Relaxed structures: YNiGe2

Films of YNiGe2 with (100) faces were cut to different thicknesses. Each has the bulk's composition, and bare surfaces. The in-plane lattice was held at the bulk's, and all atoms relaxed.

The (100) surface of YNiGe2 (Cmcm), 4.0 Å film, relaxed in r2SCAN:
16
Lattice="16.6429 0 0 0 4.1287 0 0 0 15.0233" pbc="T T F"
Ge 12.556 1.032 6.152
Ge 4.087 3.097 6.152
Y 6.147 1.032 6.637
Y 10.496 3.097 6.637
Ge 0.723 1.032 6.748
Ni 3.06 1.032 6.655
Ni 13.583 3.097 6.655
Ge 15.92 3.097 6.748
Ge 9.044 1.032 8.275
Ge 7.598 3.097 8.275
Ni 11.381 1.032 8.368
Y 14.468 1.032 8.386
Y 2.174 3.097 8.386
Ni 5.261 3.097 8.368
Ge 4.235 1.032 8.871
Ge 12.408 3.097 8.871

The (100) surface of YNiGe2 (Cmcm), 4.0 Å film, relaxed in PBEsol:
16
Lattice="16.5173 0 0 0 4.1287 0 0 0 15.0233" pbc="T T F"
Ge 12.451 1.032 6.143
Ge 4.067 3.097 6.143
Ni 3.059 1.032 6.662
Y 6.102 1.032 6.66
Y 10.416 3.097 6.66
Ni 13.458 3.097 6.662
Ge 0.727 1.032 6.759
Ge 15.79 3.097 6.759
Ge 8.986 1.032 8.264
Ge 7.531 3.097 8.264
Ni 11.318 1.032 8.361
Y 14.36 1.032 8.363
Y 2.157 3.097 8.363
Ni 5.199 3.097 8.361
Ge 4.192 1.032 8.88
Ge 12.325 3.097 8.88

The (100) surface of YNiGe2 (Cmcm), 6.1 Å film, relaxed in r2SCAN:
24
Lattice="16.6429 0 0 0 4.1287 0 0 0 17.0466" pbc="T T F"
Ge 12.501 1.032 6.229
Ge 4.141 3.097 6.229
Ge 0.723 1.032 6.36
Ge 15.92 3.097 6.36
Ni 3.027 1.032 6.519
Ni 13.616 3.097 6.519
Y 6.299 1.032 6.623
Y 10.344 3.097 6.623
Ge 4.116 1.032 8.523
Ge 9.04 1.032 8.523
Ni 11.347 1.032 8.523
Y 14.855 1.032 8.523
Y 1.788 3.097 8.523
Ni 5.295 3.097 8.523
Ge 7.603 3.097 8.523
Ge 12.527 3.097 8.523
Y 6.299 1.032 10.423
Y 10.344 3.097 10.423
Ni 3.027 1.032 10.528
Ni 13.616 3.097 10.528
Ge 0.723 1.032 10.687
Ge 15.92 3.097 10.687
Ge 12.501 1.032 10.817
Ge 4.141 3.097 10.817

The (100) surface of YNiGe2 (Cmcm), 6.1 Å film, relaxed in PBEsol:
24
Lattice="16.5173 0 0 0 4.1287 0 0 0 17.0466" pbc="T T F"
Ge 12.391 1.032 6.243
Ge 4.126 3.097 6.243
Ge 0.728 1.032 6.426
Ge 15.789 3.097 6.426
Ni 3.023 1.032 6.515
Ni 13.494 3.097 6.515
Y 6.275 1.032 6.655
Y 10.243 3.097 6.655
Ge 4.086 1.032 8.523
Ge 8.966 1.032 8.523
Ni 11.269 1.032 8.523
Y 14.721 1.032 8.523
Y 1.796 3.097 8.523
Ni 5.249 3.097 8.523
Ge 7.551 3.097 8.523
Ge 12.432 3.097 8.523
Y 6.275 1.032 10.391
Y 10.243 3.097 10.391
Ni 3.023 1.032 10.532
Ni 13.494 3.097 10.532
Ge 0.728 1.032 10.621
Ge 15.789 3.097 10.621
Ge 12.391 1.032 10.804
Ge 4.126 3.097 10.804

The (100) surface of YNiGe2 (Cmcm), 8.1 Å film, relaxed in r2SCAN:
32
Lattice="16.6429 0 0 0 4.1287 0 0 0 19.0699" pbc="T T F"
Ge 12.522 1.032 6.231
Ge 4.121 3.097 6.231
Ge 0.725 1.032 6.413
Ge 15.918 3.097 6.413
Ni 3.025 1.032 6.54
Ni 13.617 3.097 6.54
Y 6.245 1.032 6.613
Y 10.398 3.097 6.613
Ge 9.02 1.032 8.417
Ge 7.623 3.097 8.417
Ge 4.138 1.032 8.545
Ni 11.309 1.032 8.482
Y 14.853 1.032 8.479
Y 1.79 3.097 8.479
Ni 5.334 3.097 8.482
Ge 12.505 3.097 8.545
Ge 12.46 1.032 10.524
Ge 4.183 3.097 10.524
Ni 2.988 1.032 10.588
Y 6.532 1.032 10.591
Y 10.111 3.097 10.591
Ni 13.655 3.097 10.588
Ge 0.699 1.032 10.652
Ge 15.944 3.097 10.652
Ni 11.347 1.032 12.53
Y 14.567 1.032 12.457
Y 2.076 3.097 12.457
Ni 5.296 3.097 12.53
Ge 9.046 1.032 12.656
Ge 7.597 3.097 12.656
Ge 4.2 1.032 12.839
Ge 12.442 3.097 12.839

The (100) surface of YNiGe2 (Cmcm), 8.1 Å film, relaxed in PBEsol:
32
Lattice="16.5173 0 0 0 4.1287 0 0 0 19.0699" pbc="T T F"
Ge 12.407 1.032 6.251
Ge 4.11 3.097 6.251
Ge 0.728 1.032 6.474
Ni 3.02 1.032 6.543
Ni 13.497 3.097 6.543
Ge 15.79 3.097 6.474
Y 6.229 1.032 6.661
Y 10.288 3.097 6.661
Ge 8.946 1.032 8.452
Ni 11.227 1.032 8.483
Y 14.735 1.032 8.492
Y 1.783 3.097 8.492
Ni 5.29 3.097 8.483
Ge 7.571 3.097 8.452
Ge 4.108 1.032 8.551
Ge 12.409 3.097 8.551
Ge 12.367 1.032 10.519
Ge 4.151 3.097 10.519
Ge 0.687 1.032 10.617
Ni 2.968 1.032 10.587
Y 6.476 1.032 10.578
Y 10.041 3.097 10.578
Ni 13.549 3.097 10.587
Ge 15.83 3.097 10.617
Y 14.488 1.032 12.408
Y 2.029 3.097 12.408
Ni 11.279 1.032 12.527
Ni 5.239 3.097 12.527
Ge 8.986 1.032 12.596
Ge 7.531 3.097 12.596
Ge 4.148 1.032 12.818
Ge 12.369 3.097 12.818

The (100) surface of YNiGe2 (Cmcm), 10.1 Å film, relaxed in r2SCAN:
40
Lattice="16.6429 0 0 0 4.1287 0 0 0 21.0932" pbc="T T F"
Ge 12.502 1.032 6.222
Ge 4.141 3.097 6.222
Ge 0.727 1.032 6.335
Ge 15.916 3.097 6.335
Ni 3.035 1.032 6.522
Ni 13.608 3.097 6.522
Y 6.276 1.032 6.619
Y 10.367 3.097 6.619
Ge 9.019 1.032 8.426
Ge 7.624 3.097 8.426
Ge 4.149 1.032 8.536
Ni 11.319 1.032 8.483
Y 14.835 1.032 8.451
Y 1.807 3.097 8.451
Ni 5.324 3.097 8.483
Ge 12.494 3.097 8.536
Ge 0.692 1.032 10.547
Ni 2.954 1.032 10.547
Y 6.559 1.032 10.547
Ge 12.481 1.032 10.547
Ge 4.162 3.097 10.547
Y 10.084 3.097 10.547
Ni 13.689 3.097 10.547
Ge 15.951 3.097 10.547
Ge 4.149 1.032 12.557
Ni 11.319 1.032 12.611
Y 14.835 1.032 12.642
Y 1.807 3.097 12.642
Ni 5.324 3.097 12.611
Ge 12.494 3.097 12.557
Ge 9.019 1.032 12.667
Ge 7.624 3.097 12.667
Y 6.276 1.032 14.474
Y 10.367 3.097 14.474
Ni 3.035 1.032 14.571
Ni 13.608 3.097 14.571
Ge 0.727 1.032 14.758
Ge 15.916 3.097 14.758
Ge 12.502 1.032 14.871
Ge 4.141 3.097 14.871

The (100) surface of YNiGe2 (Cmcm), 10.1 Å film, relaxed in PBEsol:
40
Lattice="16.5173 0 0 0 4.1287 0 0 0 21.0932" pbc="T T F"
Ge 12.392 1.032 6.253
Ge 4.126 3.097 6.253
Ge 0.729 1.032 6.394
Ge 15.788 3.097 6.394
Ni 3.026 1.032 6.537
Ni 13.491 3.097 6.537
Y 6.258 1.032 6.671
Y 10.259 3.097 6.671
Ge 4.122 1.032 8.549
Ge 8.945 1.032 8.462
Ni 11.236 1.032 8.49
Y 14.716 1.032 8.481
Y 1.802 3.097 8.481
Ni 5.281 3.097 8.49
Ge 7.572 3.097 8.462
Ge 12.395 3.097 8.549
Ge 0.683 1.032 10.547
Ni 2.934 1.032 10.547
Y 6.513 1.032 10.547
Ge 12.386 1.032 10.547
Ge 4.131 3.097 10.547
Y 10.004 3.097 10.547
Ni 13.584 3.097 10.547
Ge 15.835 3.097 10.547
Ge 4.122 1.032 12.544
Ge 12.395 3.097 12.544
Ge 8.945 1.032 12.632
Ni 11.236 1.032 12.603
Y 14.716 1.032 12.613
Y 1.802 3.097 12.613
Ni 5.281 3.097 12.603
Ge 7.572 3.097 12.632
Y 6.258 1.032 14.422
Y 10.259 3.097 14.422
Ni 3.026 1.032 14.556
Ni 13.491 3.097 14.556
Ge 0.729 1.032 14.699
Ge 15.788 3.097 14.699
Ge 12.392 1.032 14.841
Ge 4.126 3.097 14.841
